Relaxed structures: Zr2Se3S

Biaxial strain was applied to Zr2Se3S in the (100) plane. Positive strain is tensile. Indices refer to the conventional cell of the ordered crystal (Cm). On the hexagonal axes of the simpler crystal in which Se and S aren't told apart, (100) is of the type {0001}. The atoms and the rest of the lattice relaxed, so that the only stress is the imposed one.

Zr2Se3S (Cm), relaxed in PBE+D3(BJ) (GPAW):
{"group": "Cm", "cell": {"a": 13.538, "b": 3.709, "c": 6.412, "beta": 118.26}, "sites": [["S", "2a", 0.1214, 0.5, 0.9554], ["Se", "2a", 0.1371, 0, 0.4699], ["Se", "2a", 0.367, 0.5, 0.5317], ["Se", "2a", 0.3677, 0, 0.0357], ["Zr", "2a", 0.0029, 0.5, 0.5057], ["Zr", "2a", 0.0039, 0, 0.0015]]}

Zr2Se3S (Cm), -0.5% biaxial strain in the (100) plane, relaxed in PBE+D3(BJ) (GPAW):
{"group": "Cm", "cell": {"a": 13.542, "b": 3.69, "c": 6.38, "beta": 118.09}, "sites": [["S", "2a", 0.1219, 0.5, 0.956], ["Se", "2a", 0.1376, 0, 0.4703], ["Se", "2a", 0.3666, 0.5, 0.5313], ["Se", "2a", 0.3672, 0, 0.0352], ["Zr", "2a", 0.0029, 0.5, 0.5057], ["Zr", "2a", 0.0038, 0, 0.0015]]}

Zr2Se3S (Cm), -0.5% biaxial strain in the (100) plane, relaxed in LDA (SIESTA):
{"group": "Cm", "cell": {"a": 13.339, "b": 3.66, "c": 6.328, "beta": 118.31}, "sites": [["S", "2a", 0.1234, 0.5, 0.9572], ["Se", "2a", 0.1391, 0, 0.4719], ["Se", "2a", 0.3648, 0.5, 0.5296], ["Se", "2a", 0.3657, 0, 0.0337], ["Zr", "2a", 0.0027, 0.5, 0.506], ["Zr", "2a", 0.0042, 0, 0.0016]]}

Zr2Se3S (Cm), +0.5% biaxial strain in the (100) plane, relaxed in PBE+D3(BJ) (GPAW):
{"group": "Cm", "cell": {"a": 13.533, "b": 3.727, "c": 6.444, "beta": 118.43}, "sites": [["S", "2a", 0.1209, 0.5, 0.9549], ["Se", "2a", 0.1367, 0, 0.4695], ["Se", "2a", 0.3674, 0.5, 0.5322], ["Se", "2a", 0.3681, 0, 0.0362], ["Zr", "2a", 0.0029, 0.5, 0.5058], ["Zr", "2a", 0.004, 0, 0.0015]]}

Zr2Se3S (Cm), +0.5% biaxial strain in the (100) plane, relaxed in LDA (SIESTA):
{"group": "Cm", "cell": {"a": 13.322, "b": 3.697, "c": 6.392, "beta": 118.66}, "sites": [["S", "2a", 0.1225, 0.5, 0.2886], ["Se", "2a", 0.1382, 0, 0.8052], ["Se", "2a", 0.3656, 0.5, 0.201], ["Se", "2a", 0.3666, 0, 0.6987], ["Zr", "2a", 0.0027, 0.5, 0.4994], ["Zr", "2a", 0.0044, 0, 0.0071]]}

Zr2Se3S (Cm), +1% biaxial strain in the (100) plane, relaxed in PBE+D3(BJ) (GPAW):
{"group": "Cm", "cell": {"a": 13.527, "b": 3.746, "c": 6.476, "beta": 118.59}, "sites": [["S", "2a", 0.1205, 0.5, 0.9544], ["Se", "2a", 0.1362, 0, 0.4691], ["Se", "2a", 0.3678, 0.5, 0.5326], ["Se", "2a", 0.3686, 0, 0.0366], ["Zr", "2a", 0.0029, 0.5, 0.5058], ["Zr", "2a", 0.004, 0, 0.0015]]}

Zr2Se3S (Cm), +1% biaxial strain in the (100) plane, relaxed in LDA (SIESTA):
{"group": "Cm", "cell": {"a": 13.314, "b": 3.715, "c": 6.424, "beta": 118.84}, "sites": [["S", "2a", 0.122, 0.5, 0.2881], ["Se", "2a", 0.1377, 0, 0.8048], ["Se", "2a", 0.3661, 0.5, 0.2013], ["Se", "2a", 0.367, 0, 0.6992], ["Zr", "2a", 0.0027, 0.5, 0.4993], ["Zr", "2a", 0.0044, 0, 0.0072]]}

Zr2Se3S (Cm), +1% biaxial strain in the (100) plane, other dimensions held, relaxed in PBE+D3(BJ) (GPAW):
{"group": "Cm", "cell": {"a": 13.568, "b": 3.746, "c": 6.476, "beta": 118.5}, "sites": [["S", "2a", 0.12, 0.5, 0.954], ["Se", "2a", 0.1358, 0, 0.4687], ["Se", "2a", 0.3682, 0.5, 0.533], ["Se", "2a", 0.369, 0, 0.0371], ["Zr", "2a", 0.0029, 0.5, 0.5058], ["Zr", "2a", 0.004, 0, 0.0015]]}

Zr2Se3S (Cm), +1% biaxial strain in the (100) plane, other dimensions held, relaxed in LDA (SIESTA):
{"group": "Cm", "cell": {"a": 13.363, "b": 3.715, "c": 6.424, "beta": 118.73}, "sites": [["S", "2a", 0.1214, 0.5, 0.9553], ["Se", "2a", 0.1373, 0, 0.4702], ["Se", "2a", 0.3666, 0.5, 0.5314], ["Se", "2a", 0.3675, 0, 0.0355], ["Zr", "2a", 0.0028, 0.5, 0.5061], ["Zr", "2a", 0.0044, 0, 0.0016]]}
